Relaxed structures: PtTe

In PtTe, one Pt atom in 14 was replaced by Al or Sn. All runs used one cell of 28 atoms, in which the atoms and the lattice relaxed.

Al substituting for Pt in PtTe (R-3m), 1 in 14, relaxed in r2SCAN+D3(BJ):
{"group": "R3", "cell": {"a": 10.526, "c": 20.01}, "sites": [["Al", "3a", 0, 0, 0.2852], ["Pt", "3a", 0, 0, 0.5585], ["Pt", "9b", 0.0464, 0.8094, 0.966], ["Pt", "9b", 0.0472, 0.8082, 0.226], ["Pt", "9b", 0.1427, 0.429, 0.559], ["Pt", "9b", 0.1431, 0.4293, 0.2988], ["Te", "3a", 0, 0, 0.0274], ["Te", "3a", 0, 0, 0.8312], ["Te", "9b", 0.0471, 0.81, 0.6933], ["Te", "9b", 0.0522, 0.8144, 0.497], ["Te", "9b", 0.1409, 0.4267, 0.0281], ["Te", "9b", 0.1421, 0.4288, 0.8311]]}

Al substituting for Pt in PtTe (R-3m), 1 in 14, relaxed in rVV10:
{"group": "R3", "cell": {"a": 10.738, "c": 20.564}, "sites": [["Al", "3a", 0, 0, 0.5713], ["Pt", "3a", 0, 0, 0.8443], ["Pt", "9b", 0.0468, 0.8093, 0.2516], ["Pt", "9b", 0.0471, 0.8095, 0.5119], ["Pt", "9b", 0.1429, 0.4289, 0.8447], ["Pt", "9b", 0.1431, 0.4291, 0.5845], ["Te", "3a", 0, 0, 0.1167], ["Te", "3a", 0, 0, 0.3128], ["Te", "9b", 0.0473, 0.81, 0.9791], ["Te", "9b", 0.0512, 0.8135, 0.7828], ["Te", "9b", 0.1411, 0.4271, 0.3139], ["Te", "9b", 0.1416, 0.4279, 0.1164]]}

Al substituting for Pt in PtTe (R-3m), 1 in 14, relaxed in HSE06+D3(BJ):
{"group": "R3", "cell": {"a": 10.442, "c": 19.034}, "sites": [["Al", "3a", 0, 0, 0.4285], ["Pt", "3a", 0, 0, 0.156], ["Pt", "9b", 0.0469, 0.2376, 0.8228], ["Pt", "9b", 0.0473, 0.2379, 0.0813], ["Pt", "9b", 0.1417, 0.7138, 0.1557], ["Pt", "9b", 0.1426, 0.713, 0.4143], ["Te", "3a", 0, 0, 0.684], ["Te", "3a", 0, 0, 0.8856], ["Te", "9b", 0.0465, 0.2379, 0.5528], ["Te", "9b", 0.0477, 0.239, 0.3504], ["Te", "9b", 0.1434, 0.7138, 0.685], ["Te", "9b", 0.1479, 0.7185, 0.8865]]}

Sn substituting for Pt in PtTe (R-3m), 1 in 14, relaxed in r2SCAN+D3(BJ):
{"group": "R3", "cell": {"a": 10.561, "c": 20.11}, "sites": [["Pt", "3a", 0, 0, 0.5583], ["Pt", "9b", 0.0472, 0.8094, 0.9646], ["Pt", "9b", 0.0496, 0.8064, 0.2239], ["Pt", "9b", 0.1426, 0.4298, 0.2979], ["Pt", "9b", 0.1447, 0.4296, 0.5582], ["Sn", "3a", 0, 0, 0.2947], ["Te", "3a", 0, 0, 0.0251], ["Te", "3a", 0, 0, 0.8304], ["Te", "9b", 0.0454, 0.8082, 0.6915], ["Te", "9b", 0.0516, 0.8144, 0.4963], ["Te", "9b", 0.1252, 0.4076, 0.0341], ["Te", "9b", 0.1406, 0.4254, 0.8307]]}

Sn substituting for Pt in PtTe (R-3m), 1 in 14, relaxed in rVV10:
{"group": "R3", "cell": {"a": 10.782, "c": 20.664}, "sites": [["Pt", "3a", 0, 0, 0.8441], ["Pt", "9b", 0.0468, 0.8091, 0.2502], ["Pt", "9b", 0.0499, 0.806, 0.5097], ["Pt", "9b", 0.1425, 0.4299, 0.5836], ["Pt", "9b", 0.1444, 0.4297, 0.8439], ["Sn", "3a", 0, 0, 0.5804], ["Te", "3a", 0, 0, 0.1161], ["Te", "3a", 0, 0, 0.3108], ["Te", "9b", 0.0451, 0.8081, 0.9773], ["Te", "9b", 0.052, 0.8147, 0.782], ["Te", "9b", 0.1247, 0.4067, 0.3198], ["Te", "9b", 0.141, 0.4256, 0.1163]]}

Sn substituting for Pt in PtTe (R-3m), 1 in 14, relaxed in HSE06+D3(BJ):
{"group": "R3", "cell": {"a": 10.481, "c": 19.099}, "sites": [["Pt", "3a", 0, 0, 0.1569], ["Pt", "9b", 0.0456, 0.2364, 0.0824], ["Pt", "9b", 0.0484, 0.2368, 0.8235], ["Pt", "9b", 0.141, 0.717, 0.1578], ["Pt", "9b", 0.1424, 0.714, 0.4157], ["Sn", "3a", 0, 0, 0.4179], ["Te", "3a", 0, 0, 0.6864], ["Te", "3a", 0, 0, 0.8868], ["Te", "9b", 0.0497, 0.2418, 0.553], ["Te", "9b", 0.0505, 0.2585, 0.3445], ["Te", "9b", 0.1415, 0.712, 0.6865], ["Te", "9b", 0.1472, 0.718, 0.8872]]}
